Relaxed structures: Ti4Pt4Ge3Si

In Ti4Pt4Ge3Si, one Ti atom in 8 (site 2 of 3) was replaced by Sc, Zr or Hf. All runs used one cell of 24 atoms, in which the atoms and the lattice relaxed.

Sc substituting for Ti (site 2 of 3) in Ti4Pt4Ge3Si (Amm2), 1 in 8, spin-polarized, relaxed in PBEsol (GPAW):
24
Lattice="-8.374 0 0 -4.187 -4.1901 5.9294 -4.187 4.1901 5.9294" pbc="T T T"
Ge -6.28 0 2.949
Ge -2.093 0 2.955
Pt -8.423 0 4.413
Pt -4.138 0 4.413
Ge -12.556 -2.107 5.93
Ge -8.379 -2.107 5.93
Ti -10.467 0 5.94
Sc -6.28 0 5.929
Ge -12.556 2.107 5.93
Ge -8.379 2.107 5.93
Pt -10.467 -2.063 7.432
Pt -10.467 2.063 7.432
Pt -6.28 -2.109 7.468
Pt -6.28 2.109 7.468
Ti -12.556 -2.083 8.895
Ti -8.379 -2.083 8.895
Si -14.654 0 8.908
Si -10.467 0 8.897
Ti -12.556 2.083 8.895
Ti -8.379 2.083 8.895
Pt -12.562 0 10.337
Pt -8.373 0 10.337
Ti -10.467 0 11.85
Ti -14.654 0 11.856

Zr substituting for Ti (site 2 of 3) in Ti4Pt4Ge3Si (Amm2), 1 in 8, relaxed in PBEsol (GPAW):
24
Lattice="-8.3834 0 0 -4.1917 -4.1933 5.9312 -4.1917 4.1933 5.9312" pbc="T T T"
Ge -6.288 0 2.936
Ge -2.096 0 2.958
Pt -8.425 0 4.421
Pt -4.15 0 4.421
Ge -12.558 -2.119 5.931
Ge -8.401 -2.119 5.931
Ti -10.479 0 5.935
Zr -6.288 0 5.931
Ge -12.558 2.119 5.931
Ge -8.401 2.119 5.931
Pt -10.479 -2.062 7.436
Pt -10.479 2.062 7.436
Pt -6.288 -2.107 7.465
Pt -6.288 2.107 7.465
Ti -12.574 -2.091 8.898
Ti -8.384 -2.091 8.898
Si -14.671 0 8.924
Si -10.479 0 8.899
Ti -12.574 2.091 8.898
Ti -8.384 2.091 8.898
Pt -12.575 0 10.337
Pt -8.384 0 10.337
Ti -14.671 0 11.859
Ti -10.479 0 11.859

Hf substituting for Ti (site 2 of 3) in Ti4Pt4Ge3Si (Amm2), 1 in 8, relaxed in PBEsol (GPAW):
24
Lattice="-8.3804 0 0 -4.1902 -4.1922 5.9283 -4.1902 4.1922 5.9283" pbc="T T T"
Ge -6.285 0 2.938
Ge -2.095 0 2.957
Pt -8.417 0 4.422
Pt -4.153 0 4.422
Ge -12.556 -2.117 5.928
Ge -8.395 -2.117 5.928
Ti -10.475 0 5.932
Hf -6.285 0 5.929
Ge -12.556 2.117 5.928
Ge -8.395 2.117 5.928
Pt -10.475 -2.062 7.432
Pt -10.475 2.062 7.432
Pt -6.285 -2.102 7.458
Pt -6.285 2.102 7.458
Ti -12.57 -2.091 8.893
Ti -8.381 -2.091 8.893
Si -14.666 0 8.915
Si -10.475 0 8.895
Ti -12.57 2.091 8.893
Ti -8.381 2.091 8.893
Pt -12.571 0 10.332
Pt -8.38 0 10.332
Ti -14.666 0 11.853
Ti -10.475 0 11.853
